Relaxed structures: Ge3Si5

In Ge3Si5, every Ge atom was replaced by C or Sn. Each began in the structure of Ge3Si5, and the atoms and the lattice relaxed within its symmetry.

C3Si5 (P3m1), unstable to distortion according to a learned potential, relaxed in PBE (GPAW):
{"group": "P3m1", "cell": {"a": 2.758, "c": 14.3}, "sites": [["C", "1a", 0, 0, 0.259], ["C", "1a", 0, 0, 0.7936], ["C", "1c", "2/3", "1/3", 0.2285], ["Si", "1a", 0, 0, 0.3997], ["Si", "1a", 0, 0, 0.9246], ["Si", "1c", "2/3", "1/3", 0.0884], ["Si", "1c", "2/3", "1/3", 0.5682], ["Si", "1c", "2/3", "1/3", 0.738]]}

Sn3Si5 (P3m1), relaxed in PBE (GPAW):
{"group": "P3m1", "cell": {"a": 4.118, "c": 13.941}, "sites": [["Si", "1a", 0, 0, 0.489], ["Si", "1a", 0, 0, 0.967], ["Si", "1c", "2/3", "1/3", 0.0152], ["Si", "1c", "2/3", "1/3", 0.5379], ["Si", "1c", "2/3", "1/3", 0.7086], ["Sn", "1a", 0, 0, 0.3015], ["Sn", "1a", 0, 0, 0.7779], ["Sn", "1c", "2/3", "1/3", 0.2029]]}

Sn3Si5 (P3m1), held on the lattice of Ge3Si5, relaxed in PBE (GPAW):
{"group": "P3m1", "cell": {"a": 3.926, "c": 12.974}, "sites": [["Si", "1a", 0, 0, 0.4942], ["Si", "1a", 0, 0, 0.9707], ["Si", "1c", "2/3", "1/3", 0.009], ["Si", "1c", "2/3", "1/3", 0.5343], ["Si", "1c", "2/3", "1/3", 0.7086], ["Sn", "1a", 0, 0, 0.3047], ["Sn", "1a", 0, 0, 0.7795], ["Sn", "1c", "2/3", "1/3", 0.1988]]}
